Cubic SrPbNb2O6 from first principles

SrPbNb2O6 was derived from PbTiO3 (Pmmm) by replacing Ti by Nb, then replacing 50% of the Pb by Sr in an ordered pattern.

Our DFT code relaxed the cell in r2SCAN, with our DFT code's soft PAW datasets, plane waves to 500 eV, Gaussian smearing of 0.1 eV. A copy was also relaxed with the machine-learned potential MACE-MPA-0.

Computing times, on virtual CPUs of a shared Intel Xeon (Granite Rapids) server
Method | k-points | One run
r2SCAN (our DFT code) | 8×8×8 | 27 s on 1 CPU
r2SCAN (VASP) | 8×8×8 | not given
r2SCAN+rVV10 (our DFT code) | 8×8×8 | 22 s on 1 CPU
MACE-MPA-0 | n/a | under 1 s on 1 CPU
One run is the wall time to compute the 10-atom cell from scratch, at fixed geometry with those k-points, plus any analysis of its bands, orbitals and charges, which differs between methods.

The density of states is a broadened average over interpolated bands, and can be 20% or more from the value at the Fermi level itself.

Property | Method and value
Formation energy (eV/atom) | r2SCAN gives −2.635, MACE-MPA-0 gives −2.494
Volume per atom (Å³) | r2SCAN gives 13.27, MACE-MPA-0 gives 13.82
Bulk modulus (GPa) | r2SCAN gives 193, MACE-MPA-0 gives 171
Density of states within 0.4 eV of E_F (states/eV per atom) | r2SCAN gives 0.30
Shear modulus (GPa) | r2SCAN gives 62, MACE-MPA-0 gives 57
Debye temperature from elasticity (K) | r2SCAN gives 414, MACE-MPA-0 gives 399

It has no band gap in r2SCAN, and the states at the Fermi level are mainly Nb d.

At 0 K, PBEsol in our DFT code finds it unstable, with imaginary vibration at the zone centre (down to 84i cm⁻¹).

The crystal is cubic (Fm-3m). Its primitive cell in fractional coordinates:
a, b, c = 5.725, 5.725, 5.725 Å; α, β, γ = 90°, 60°, 60°
O 0 0.5 0
O 0 0 0.5
O 0.5 0 0.5
O 0.5 0.5 0
O 0.5 0 0
O 0.5 0.5 0.5
Nb 0.5 0.25 0.75
Nb 0.5 0.75 0.25
Sr 0 0 0
Pb 0 0.5 0.5